Relaxed structures: NbW2MoS8

One point defect at a time was put into NbW2MoS8: S vacancy (site 3 of 4); Nb interstitial. The perfect cell has 36 atoms. Its lattice was held, and the atoms relaxed.

NbW2MoS8 (P-6m2), relaxed in r2SCAN+D3(BJ) (VASP):
{"group": "P-6m2", "cell": {"a": 3.208, "c": 24.556}, "sites": [["Mo", "1a", 0, 0, 0], ["Nb", "1b", 0, 0, 0.5], ["S", "2g", 0, 0, 0.1868], ["S", "2g", 0, 0, 0.3128], ["S", "2i", "2/3", "1/3", 0.0627], ["S", "2i", "2/3", "1/3", 0.4351], ["W", "2i", "2/3", "1/3", 0.2498]]}

A neutral S vacancy (site 3 of 4) in NbW2MoS8 (P-6m2), 36-atom cell, relaxed in r2SCAN+D3(BJ) (VASP):
{"group": "P31m", "cell": {"a": 5.557, "c": 24.556}, "sites": [["Mo", "1a", 0, 0, 0], ["Mo", "2b", "1/3", "2/3", 0], ["Nb", "1a", 0, 0, 0.4994], ["Nb", "2b", "1/3", "2/3", 0.4995], ["S", "1a", 0, 0, 0.1886], ["S", "1a", 0, 0, 0.6868], ["S", "1a", 0, 0, 0.8128], ["S", "2b", "1/3", "2/3", 0.1877], ["S", "2b", "1/3", "2/3", 0.3132], ["S", "2b", "1/3", "2/3", 0.6868], ["S", "2b", "1/3", "2/3", 0.8128], ["S", "3c", 0, 0.3332, 0.0627], ["S", "3c", 0, 0.3333, 0.5643], ["S", "3c", 0, 0.3333, 0.4345], ["S", "3c", 0, 0.3334, 0.9373], ["W", "3c", 0, 0.3295, 0.2506], ["W", "3c", 0, 0.3333, 0.7498]]}

A neutral S vacancy (site 3 of 4) in NbW2MoS8 (P-6m2), 36-atom cell, relaxed in PBE+D3(BJ) (GPAW):
{"group": "P31m", "cell": {"a": 5.52, "c": 24.035}, "sites": [["Mo", "1a", 0, 0, 0], ["Mo", "2b", "1/3", "2/3", 0.0001], ["Nb", "1a", 0, 0, 0.4995], ["Nb", "2b", "1/3", "2/3", 0.4998], ["S", "1a", 0, 0, 0.1862], ["S", "1a", 0, 0, 0.6849], ["S", "1a", 0, 0, 0.815], ["S", "2b", "1/3", "2/3", 0.1856], ["S", "2b", "1/3", "2/3", 0.315], ["S", "2b", "1/3", "2/3", 0.6849], ["S", "2b", "1/3", "2/3", 0.815], ["S", "3c", 0, 0.3331, 0.0646], ["S", "3c", 0, 0.3332, 0.5663], ["S", "3c", 0, 0.3333, 0.4328], ["S", "3c", 0, 0.3334, 0.9355], ["W", "3c", 0, 0.3294, 0.2504], ["W", "3c", 0, 0.3333, 0.75]]}

A neutral Nb interstitial in NbW2MoS8 (P-6m2), 36-atom cell, relaxed in r2SCAN+D3(BJ) (VASP):
{"group": "P31m", "cell": {"a": 5.557, "c": 24.556}, "sites": [["Mo", "1a", 0, 0, 0.0002], ["Mo", "2b", "1/3", "2/3", 0.0002], ["Nb", "1a", 0, 0, 0.4993], ["Nb", "1a", 0, 0, 0.8726], ["Nb", "2b", "1/3", "2/3", 0.4993], ["S", "1a", 0, 0, 0.1866], ["S", "1a", 0, 0, 0.3126], ["S", "2b", "1/3", "2/3", 0.1865], ["S", "2b", "1/3", "2/3", 0.3126], ["S", "3c", 0, 0.3315, 0.0629], ["S", "3c", 0, 0.3333, 0.4346], ["S", "3c", 0, 0.3334, 0.5641], ["S", "3c", 0, 0.3364, 0.9361], ["S", "3c", 0, 0.663, 0.8066], ["S", "3c", 0, 0.6678, 0.6797], ["W", "1a", 0, 0, 0.7427], ["W", "2b", "1/3", "2/3", 0.7427], ["W", "3c", 0, 0.3333, 0.2495]]}

A neutral Nb interstitial in NbW2MoS8 (P-6m2), 36-atom cell, relaxed in PBE+D3(BJ) (GPAW):
{"group": "P31m", "cell": {"a": 5.52, "c": 24.035}, "sites": [["Mo", "1a", 0, 0, 0.0014], ["Mo", "2b", "1/3", "2/3", 0.0022], ["Nb", "1a", 0, 0, 0.4993], ["Nb", "1a", 0, 0, 0.8723], ["Nb", "2b", "1/3", "2/3", 0.4992], ["S", "1a", 0, 0, 0.1853], ["S", "1a", 0, 0, 0.3153], ["S", "2b", "1/3", "2/3", 0.1852], ["S", "2b", "1/3", "2/3", 0.3153], ["S", "3c", 0, 0.3302, 0.0665], ["S", "3c", 0, 0.3332, 0.4327], ["S", "3c", 0, 0.3335, 0.5658], ["S", "3c", 0, 0.3399, 0.9358], ["S", "3c", 0, 0.6598, 0.8065], ["S", "3c", 0, 0.6688, 0.6753], ["W", "1a", 0, 0, 0.7408], ["W", "2b", "1/3", "2/3", 0.7402], ["W", "3c", 0, 0.3333, 0.2502]]}
